Relaxed structures: BaRuO3

In BaRuO3, a fraction x of the Ba atoms was replaced by Sr. Every composition used one cell of 20 atoms with 4 of these sites, and the atoms and the lattice relaxed.

BaRuO3 (P63/mmc), relaxed in r2SCAN (VASP):
{"group": "P6_3/mmc", "cell": {"a": 5.736, "c": 9.475}, "sites": [["Ba", "2a", 0, 0, 0], ["Ba", "2c", "1/3", "2/3", 0.25], ["O", "6g", 0, 0.5, 0], ["O", "6h", 0.1768, 0.3536, 0.75], ["Ru", "4f", "1/3", "2/3", 0.6178]]}

BaSrRu2O6 (P63/mmc), unstable to distortion according to a learned potential, relaxed in PBEsol (Quantum ESPRESSO):
{"group": "P6_3/mmc", "cell": {"a": 5.632, "c": 9.352}, "sites": [["Ba", "2a", 0, 0, 0], ["O", "6g", 0, 0.5, 0], ["O", "6h", 0.1741, 0.3483, 0.75], ["Ru", "4f", "1/3", "2/3", 0.6175], ["Sr", "2c", "1/3", "2/3", 0.25]]}

SrRuO3 (P63/mmc), spin-polarized, unstable to distortion according to a learned potential, relaxed in r2SCAN (VASP):
{"group": "P6_3/mmc", "cell": {"a": 5.597, "c": 9.327}, "sites": [["O", "6g", 0, 0.5, 0], ["O", "6h", 0.1697, 0.3393, 0.75], ["Ru", "4f", "1/3", "2/3", 0.6194], ["Sr", "2a", 0, 0, 0], ["Sr", "2c", "1/3", "2/3", 0.25]]}

SrRuO3 (P63/mmc), spin-polarized, unstable to distortion according to a learned potential, relaxed in PBEsol (Quantum ESPRESSO) (doubtful):
{"group": "P6_3/mmc", "cell": {"a": 5.531, "c": 9.347}, "sites": [["O", "6g", 0, 0.5, 0], ["O", "6h", 0.1698, 0.3397, 0.75], ["Ru", "4f", "1/3", "2/3", 0.6192], ["Sr", "2a", 0, 0, 0], ["Sr", "2c", "1/3", "2/3", 0.25]]}
